Orthorhombic In3Ga2P3Sb2 from first principles

In3Ga2P3Sb2 was built from In3Ga2As3Sb2 (Imm2; itself made from InAs by substitution) by replacing As by P.

Structure relaxed by r2SCAN in the program VASP. Also run on that structure: the hybrid HSE06 (VASP). Relaxed separately: PBEsol (VASP).

Computing times, on virtual CPUs of a shared AMD EPYC server
Method | k-points | One run
r2SCAN (VASP) | 5×5×5 | 3.8 min on 4 CPUs
PBEsol (VASP) | 5×5×5 | 3.3 min on 2 CPUs
TASK (VASP) | 5×5×5 | 27 min on 2 CPUs
SCAN0 (VASP) | 3×3×3 | 6.5 min on 16 CPUs
HSE06 (VASP) | 3×3×3 | 9.3 min on 16 CPUs
One run is the wall time to compute the 10-atom cell from scratch, at fixed geometry with those k-points, plus any analysis of its bands, orbitals and charges, which differs between methods.

Spin-orbit coupling is left out of the properties listed below, though the crystal holds Sb. The formation energy's elemental references include orthorhombic P.

The crystal is orthorhombic (Imm2). Its primitive cell in POSCAR format:
In3Ga2P3Sb2
1.0
-4.2445 0 0
0 0 -4.2196
-2.1222 -14.9828 2.1098
Ga P In Sb
2 3 3 2
Direct
0.9639 0.5361 0.0722
0.1441 0.3559 0.7118
0.0058 0.9942 0.9884
0.1855 0.8145 0.629
0.6033 0.3967 0.7934
0.3526 0.1474 0.2947
0.7341 0.7659 0.5318
0.5545 0.9455 0.8911
0.4124 0.5876 0.1752
0.7938 0.2062 0.4125

At 0 K, the machine-learned potential SevenNet-0 finds no imaginary vibration in a supercell of 40 atoms.

Method | Band gap (eV) | Formation energy (eV/atom) | Volume per atom (Å³)
r2SCAN | 0.14 | −0.265 | 26.83
HSE06 | 0.51 | n/a | n/a
PBEsol | 0.00 | −0.128 | 26.50

The r2SCAN gap is so narrow that the bands may be crossed or inverted. SCAN0 typically makes a semiconductor's gap 0.7 eV too wide. The hybrid SCAN0 in the program VASP disagrees on the band gap, giving 1.17 eV. mBJ in the program VASP has no result, as it failed a test of convergence.